Relaxed structures: MnFeGa

Films of MnFeGa with (110) faces were cut to different thicknesses. Each has the bulk's composition, and bare surfaces. The in-plane lattice was held at the bulk's, and all atoms relaxed.

MnFeGa (I4mm), spin-polarized, relaxed in r2SCAN (doubtful):
{"group": "I4mm", "cell": {"a": 2.664, "c": 11.604}, "sites": [["Fe", "2a", 0, 0, 0.6587], ["Ga", "2a", 0, 0, 0.3198], ["Mn", "2a", 0, 0, 0.9942]]}

The (110) surface of MnFeGa (I4mm), 3.7 Å film, spin-polarized, relaxed in PBEsol:
6
Lattice="3.6718 0 0 -1.8359 5.021 0 0 0 14.8359" pbc="T T F"
Ga 1.836 3.229 6.118
Mn 0 4.865 6.497
Fe 0 1.673 6.657
Fe 1.836 1.673 8.179
Mn 1.836 4.865 8.339
Ga 0 3.229 8.718

The (110) surface of MnFeGa (I4mm), 3.7 Å film, spin-polarized, relaxed in r2SCAN (doubtful):
6
Lattice="3.7674 0 0 -1.8837 5.8019 0 0 0 14.8359" pbc="T T F"
Ga 1.884 3.718 6.363
Mn 0 5.679 6.429
Fe 0 1.889 6.695
Fe 1.884 1.889 8.141
Mn 1.884 5.679 8.407
Ga 0 3.718 8.473

The (110) surface of MnFeGa (I4mm), 5.5 Å film, spin-polarized, relaxed in PBEsol (doubtful):
9
Lattice="3.6718 0 0 -1.8359 5.021 0 0 0 16.6718" pbc="T T F"
Ga 1.836 3.206 6.217
Fe 0 1.529 6.562
Mn 0 5.019 6.57
Mn 0 0.022 8.336
Fe 1.836 1.533 8.336
Ga 0 3.217 8.336
Fe 0 1.529 10.109
Mn 0 5.019 10.102
Ga 1.836 3.206 10.455

The (110) surface of MnFeGa (I4mm), 5.5 Å film, spin-polarized, relaxed in r2SCAN (doubtful):
9
Lattice="3.7674 0 0 -1.8837 5.8019 0 0 0 16.6718" pbc="T T F"
Ga 1.884 3.671 6.303
Mn 0 5.684 6.358
Fe 0 1.858 6.738
Fe 1.884 1.903 8.336
Ga 0 3.825 8.336
Mn 1.884 5.702 8.336
Fe 0 1.858 9.934
Mn 0 5.684 10.314
Ga 1.884 3.671 10.369

The (110) surface of MnFeGa (I4mm), 7.3 Å film, spin-polarized, relaxed in PBEsol (doubtful):
12
Lattice="3.6718 0 0 -1.8359 5.021 0 0 0 18.5077" pbc="T T F"
Ga 1.836 3.203 6.223
Mn 0 4.997 6.512
Fe 0 1.553 6.563
Mn 0 0.047 8.321
Fe 1.836 1.469 8.344
Ga 0 3.243 8.325
Mn 1.836 0.047 10.187
Fe 0 1.469 10.164
Ga 1.836 3.243 10.183
Fe 1.836 1.553 11.945
Mn 1.836 4.997 11.996
Ga 0 3.203 12.284

The (110) surface of MnFeGa (I4mm), 7.3 Å film, spin-polarized, relaxed in r2SCAN (doubtful):
12
Lattice="3.7674 0 0 -1.8837 5.8019 0 0 0 18.5077" pbc="T T F"
Ga 1.884 3.634 6.276
Mn 0 5.676 6.363
Fe 0 1.867 6.743
Ga 0 3.792 8.318
Mn 1.884 5.726 8.309
Fe 1.884 1.876 8.367
Fe 0 1.876 10.14
Ga 1.884 3.792 10.19
Mn 0 5.726 10.199
Fe 1.884 1.867 11.764
Mn 1.884 5.676 12.144
Ga 0 3.634 12.232

The (110) surface of MnFeGa (I4mm), 9.2 Å film, spin-polarized, relaxed in PBEsol (doubtful):
15
Lattice="3.6718 0 0 -1.8359 5.021 0 0 0 20.3436" pbc="T T F"
Ga 1.836 3.201 6.191
Fe 0 1.544 6.544
Mn 0 5.014 6.509
Mn 0 0.026 8.31
Fe 1.836 1.501 8.327
Ga 0 3.235 8.302
Mn 1.836 0.036 10.172
Fe 0 1.466 10.172
Ga 1.836 3.227 10.172
Mn 0 0.026 12.034
Fe 1.836 1.501 12.017
Ga 0 3.235 12.041
Fe 0 1.544 13.799
Mn 0 5.014 13.835
Ga 1.836 3.201 14.153

The (110) surface of MnFeGa (I4mm), 9.2 Å film, spin-polarized, relaxed in r2SCAN (doubtful):
15
Lattice="3.7674 0 0 -1.8837 5.8019 0 0 0 20.3436" pbc="T T F"
Ga 1.884 3.639 6.234
Mn 0 5.667 6.319
Fe 0 1.877 6.693
Fe 1.884 1.87 8.323
Ga 0 3.767 8.291
Mn 1.884 5.726 8.281
Fe 0 1.849 10.172
Ga 1.884 3.744 10.172
Mn 0 5.742 10.172
Fe 1.884 1.87 12.021
Ga 0 3.767 12.052
Mn 1.884 5.726 12.062
Fe 0 1.877 13.651
Mn 0 5.667 14.025
Ga 1.884 3.639 14.11
